Crystal record: Ta4NbCr3C4 (Pm)

This crystal was built from Ta4NbMo3C4 (Pm; itself made from Ta2C by substitution) by replacing Mo by Cr.

r2SCAN: meta-GGA DFT (VASP), gave the structure
PBEsol: plane-wave DFT (VASP), relaxed for itself
MACE-MPA-0: machine-learned potential, relaxed for itself

Computing times, on virtual CPUs of a shared Intel Xeon server
Method | k-points | One run
r2SCAN (VASP) | 7×11×3 | 7.7 min on 2 CPUs
PBEsol (VASP) | 7×11×3 | 2 min on 4 CPUs
r2SCAN+rVV10 (VASP) | 7×11×3 | 8.1 min on 2 CPUs
MACE-MPA-0 | n/a | under 1 s on 1 CPU
One run is the wall time to compute the 12-atom cell from scratch, at fixed geometry with those k-points, plus any analysis of its bands, orbitals and charges, which differs between methods.

The properties listed below are for a state with no moment on Cr. The formation energy's elemental references include diamond-cubic C. The density of states is a broadened average over interpolated bands, and can be 20% or more from the value at the Fermi level itself.

Formation energy (eV/atom): r2SCAN gives −0.326, PBEsol gives −0.378, MACE-MPA-0 gives −0.375
Volume per atom (Å³): r2SCAN gives 12.36, PBEsol gives 12.15, MACE-MPA-0 gives 12.45
Bulk modulus (GPa): MACE-MPA-0 gives 228
Density of states within 0.4 eV of E_F (states/eV per atom): r2SCAN gives 0.53, PBEsol gives 0.55

It has no band gap in r2SCAN, and the states at the Fermi level are mainly Cr d and Ta d.

At 0 K, MACE-MPA-0 finds no imaginary vibration in a supercell of 48 atoms.

The crystal is monoclinic, Pm (No. 6), with a = 4.721 Å, b = 3.032 Å, c = 10.376 Å, β = 92.8°. Its sites are C 1a (0.022, 0, 0.0063), 1b (0.996, 1/2, 0.2519), 1a (0.974, 0, 0.4966), 1b (0.986, 1/2, 0.7446); Nb 1b (0.290, 1/2, 0.1020); Cr 1a (0.786, 0, 0.1612), 1a (0.211, 0, 0.3422), 1a (0.764, 0, 0.6597); Ta 1b (0.707, 1/2, 0.4023), 1b (0.252, 1/2, 0.5818), 1b (0.754, 1/2, 0.9164), 1a (0.259, 0, 0.8350).